Relaxed structures: Cu2ZnSnS4

In Cu2ZnSnS4, one Cu atom in 10 was replaced by As, Se or Bi. All runs used one cell of 40 atoms, in which the atoms and the lattice relaxed.

As substituting for Cu in Cu2ZnSnS4 (I-42m), 1 in 10, relaxed in r2SCAN:
40
Lattice="8.2202 -2.7767 -5.6792 -8.047 2.6921 -5.3786 2.5972 8.1644 5.5497" pbc="T T T"
Cu 0.138 2.664 -8.321
As 2.733 0.364 -8.058
S -1.229 3.992 -7.039
S 1.147 1.484 -6.617
Zn -2.549 2.545 -5.715
Sn 5.518 0.008 -5.597
Zn 2.845 2.763 -5.48
Sn 0.108 5.383 -5.537
S -3.744 3.99 -4.333
S 6.889 -1.453 -4.229
S 4.079 1.319 -4.113
S -1.377 1.382 -3.978
S 1.532 4.082 -4.015
S -1.293 6.737 -4.047
S 4.013 7.17 -3.629
Cu 5.475 2.717 -2.909
Cu 2.801 -0.089 -2.793
Cu 0.099 2.711 -2.788
Cu -2.608 5.295 -2.825
Cu 0.074 8.051 -2.784
Cu 2.742 5.499 -2.648
S 4.17 4.083 -1.572
S 9.627 4.063 -1.564
S 1.392 1.248 -1.539
S -1.275 4.026 -1.461
S -4.158 6.391 -1.548
S 6.75 6.64 -1.479
S -1.222 9.39 -1.51
S 1.235 6.659 -1.383
Sn 2.737 2.725 -0.133
Zn 0.058 0.101 0.017
Zn 5.353 5.359 -0.008
Sn -2.97 8.173 -0.022
Zn -0.114 5.388 0.076
Sn 2.478 7.975 0.222
S 1.318 4.035 1.4
S -1.351 6.735 1.46
S 4.071 6.654 1.499
Cu 2.653 5.346 2.814
Cu -0.11 8.103 2.83

As substituting for Cu in Cu2ZnSnS4 (I-42m), 1 in 10, relaxed in PBEsol:
40
Lattice="8.1218 -2.7699 -5.5698 -8.0057 2.6946 -5.359 2.5869 8.1054 5.4916" pbc="T T T"
Cu 0.047 2.667 -8.244
As 2.819 0.46 -7.928
S -1.313 3.959 -6.961
S 1.084 1.506 -6.577
Zn -2.583 2.491 -5.633
Sn 5.444 -0.02 -5.494
Sn 0.061 5.342 -5.469
Zn 2.738 2.707 -5.37
Zn -7.929 2.776 -5.318
S -3.762 4.002 -4.298
S 6.804 -1.482 -4.102
S 4.005 1.306 -4.008
S -1.335 6.718 -3.982
S -1.383 1.393 -3.92
S 1.515 4.087 -3.927
S 4.132 7.126 -3.696
Cu 0.087 2.717 -2.765
Cu 5.399 2.683 -2.838
Cu -2.608 5.269 -2.803
Cu 2.74 -0.099 -2.732
Cu 2.8 5.557 -2.689
Cu 0.009 8.009 -2.712
S 4.123 4.084 -1.571
S -4.23 6.292 -1.603
S 1.34 1.246 -1.547
S -1.275 4.019 -1.48
S 9.545 4.022 -1.513
S -1.318 9.314 -1.459
S 1.229 6.612 -1.427
S 6.704 6.551 -1.446
Sn 2.662 2.742 -0.141
Zn 5.301 5.318 0.01
Zn -0.116 5.369 0.036
Sn -3.027 8.027 0.01
Sn 2.456 7.915 0.209
S 1.259 4.051 1.408
S 4.035 6.593 1.52
S -1.323 6.691 1.46
Cu 2.626 5.3 2.789
Cu -0.063 8.03 2.797

As substituting for Cu in Cu2ZnSnS4 (I-42m), 1 in 10, relaxed in HSE06:
40
Lattice="8.2335 -2.7609 -5.768 -8.0367 2.6778 -5.4294 2.6151 8.2061 5.613" pbc="T T T"
Cu 0.194 2.655 -8.425
As 2.784 0.364 -8.144
S -1.15 4.011 -7.095
S 1.211 1.417 -6.685
Zn -2.535 2.562 -5.81
Sn 5.546 0.041 -5.663
Zn 2.884 2.794 -5.555
Sn 0.144 5.414 -5.609
S -3.746 3.982 -4.405
S 6.9 -1.429 -4.326
S 4.124 1.329 -4.196
S -1.365 1.374 -4.063
S 1.546 4.118 -4.101
S -1.254 6.743 -4.134
S 4.104 7.208 -3.664
Cu 5.531 2.753 -2.953
Cu -2.612 5.298 -2.863
Cu 2.82 -0.078 -2.84
Cu 0.11 2.717 -2.833
Cu 0.113 8.083 -2.839
Cu 2.767 5.54 -2.683
S 4.169 4.093 -1.565
S 9.618 4.125 -1.562
S 1.409 1.273 -1.531
S -4.13 6.414 -1.531
S 6.705 6.789 -1.468
S -1.183 9.414 -1.528
S -1.288 4.022 -1.435
S 1.269 6.7 -1.359
Sn 2.757 2.729 -0.146
Sn -2.958 8.235 -0.062
Zn 0.089 0.094 0.03
Zn 5.331 5.386 0.003
Zn -0.106 5.417 0.088
Sn 2.499 8.018 0.218
S 1.351 4.016 1.374
S -1.374 6.786 1.44
S 4.056 6.705 1.501
Cu -0.102 8.134 2.811
Cu 2.644 5.366 2.86

Se substituting for Cu in Cu2ZnSnS4 (I-42m), 1 in 10, relaxed in r2SCAN:
40
Lattice="8.2557 -2.6256 -5.5437 -8.2551 2.6261 -5.5431 2.7687 7.929 5.5429" pbc="T T T"
Cu 0.079 2.628 -8.283
S -4.021 1.396 -7.087
S -1.349 3.97 -7.094
S 1.387 1.395 -6.869
Zn -2.622 2.638 -5.665
Sn 0.018 0.024 -5.462
Sn 5.479 -0.007 -5.462
Zn 2.769 2.695 -5.516
Sn 0.005 5.286 -5.536
S -3.556 4.196 -4.189
S 3.561 6.372 -4.191
S 6.987 -1.325 -4.052
S -1.491 1.341 -4.052
S 4.086 1.41 -4.031
Se -5.511 2.628 -3.964
S 1.327 3.877 -4.033
S -1.318 6.694 -4.033
Cu 2.748 0.008 -2.79
Cu -0.089 2.609 -2.759
Cu 0.099 7.962 -2.76
Cu 5.459 2.713 -2.719
Cu 2.563 5.149 -2.563
Cu -2.556 5.421 -2.564
S 9.614 3.976 -1.551
S 1.264 1.246 -1.542
S 4.081 3.955 -1.371
S -4.071 6.618 -1.371
S -1.291 3.98 -1.33
S 1.3 6.591 -1.329
S 6.88 6.551 -1.325
Zn 5.497 5.252 0.029
Sn 2.728 2.41 0.095
Zn 0.004 5.286 0.142
Sn -2.717 8.165 0.096
S 1.414 3.954 1.508
S 4.178 6.536 1.513
S -1.405 6.617 1.508
Cu 2.806 5.233 2.824
Cu -0.07 7.944 2.804
Zn 2.632 7.933 5.422

Se substituting for Cu in Cu2ZnSnS4 (I-42m), 1 in 10, relaxed in PBEsol:
40
Lattice="8.1999 -2.6139 -5.4848 -8.1999 2.6139 -5.4848 2.7472 7.8833 5.4848" pbc="T T T"
Cu 0.085 2.613 -8.192
S -3.987 1.402 -7.033
S -1.348 3.936 -7.042
S 1.401 1.371 -6.84
Zn -2.608 2.626 -5.605
Zn 2.745 2.676 -5.467
Sn 0.003 5.255 -5.476
Sn 0.016 0.026 -5.406
Sn 5.442 -0.012 -5.406
S -3.514 4.169 -4.121
S 3.518 6.342 -4.121
S 6.955 -1.327 -3.989
S -1.497 1.341 -3.989
S 4.044 1.409 -3.973
S 1.33 3.841 -3.973
S -1.325 6.67 -3.973
Se -5.472 2.62 -3.897
Cu 2.729 0.007 -2.761
Cu -0.091 2.592 -2.735
Cu 5.419 2.683 -2.69
Cu 0.096 7.919 -2.735
Cu 2.537 5.112 -2.519
Cu -2.531 5.398 -2.52
S 9.553 3.961 -1.557
S 1.245 1.226 -1.548
S 4.06 3.93 -1.371
S 6.804 6.526 -1.355
S -4.054 6.581 -1.371
S -1.266 3.964 -1.334
S 1.271 6.547 -1.334
Zn 5.461 5.221 0.018
Sn 2.705 2.388 0.1
Zn 0.003 5.256 0.149
Sn -2.7 8.123 0.1
S 1.4 3.947 1.515
S 4.161 6.488 1.511
S -1.394 6.565 1.515
Cu 2.786 5.214 2.795
Cu -0.079 7.898 2.778
Zn 2.613 7.885 5.364

Bi substituting for Cu in Cu2ZnSnS4 (I-42m), 1 in 10, relaxed in r2SCAN:
{"group": "I-4", "cell": {"a": 12.287, "c": 11.002}, "sites": [["Bi", "2c", 0, 0.5, 0.25], ["Cu", "2d", 0, 0.5, 0.75], ["Cu", "8g", 0.0977, 0.8032, 0.246], ["Cu", "8g", 0.1028, 0.8019, 0.7504], ["S", "8g", 0.0482, 0.1422, 0.132], ["S", "8g", 0.0495, 0.1524, 0.6372], ["S", "8g", 0.051, 0.6735, 0.3895], ["S", "8g", 0.0599, 0.6477, 0.86], ["S", "8g", 0.2366, 0.2566, 0.3627], ["Sn", "2b", 0, 0, 0.5], ["Sn", "8g", 0.099, 0.2895, 0.9854], ["Zn", "2a", 0, 0, 0], ["Zn", "8g", 0.1061, 0.2951, 0.5117]]}

Bi substituting for Cu in Cu2ZnSnS4 (I-42m), 1 in 10, relaxed in PBEsol:
{"group": "I-4", "cell": {"a": 12.207, "c": 10.898}, "sites": [["Bi", "2c", 0, 0.5, 0.25], ["Cu", "2d", 0, 0.5, 0.75], ["Cu", "8g", 0.0984, 0.8036, 0.245], ["Cu", "8g", 0.1024, 0.8015, 0.7506], ["S", "8g", 0.0482, 0.1412, 0.134], ["S", "8g", 0.0499, 0.1539, 0.6397], ["S", "8g", 0.0507, 0.6756, 0.3886], ["S", "8g", 0.0606, 0.6472, 0.8585], ["S", "8g", 0.236, 0.2561, 0.3613], ["Sn", "2b", 0, 0, 0.5], ["Sn", "8g", 0.0987, 0.2895, 0.9858], ["Zn", "2a", 0, 0, 0], ["Zn", "8g", 0.1063, 0.295, 0.5116]]}

Bi substituting for Cu in Cu2ZnSnS4 (I-42m), 1 in 10, relaxed in HSE06:
{"group": "I-4", "cell": {"a": 12.296, "c": 11.16}, "sites": [["Bi", "2c", 0, 0.5, 0.25], ["Cu", "2d", 0, 0.5, 0.75], ["Cu", "8g", 0.0954, 0.7995, 0.2486], ["Cu", "8g", 0.1033, 0.8042, 0.7492], ["S", "8g", 0.0483, 0.1459, 0.1274], ["S", "8g", 0.0504, 0.1493, 0.6339], ["S", "8g", 0.0522, 0.6674, 0.395], ["S", "8g", 0.0564, 0.6506, 0.8614], ["S", "8g", 0.2361, 0.2584, 0.364], ["Sn", "2b", 0, 0, 0.5], ["Sn", "8g", 0.101, 0.289, 0.9831], ["Zn", "2a", 0, 0, 0], ["Zn", "8g", 0.1062, 0.2968, 0.5133]]}
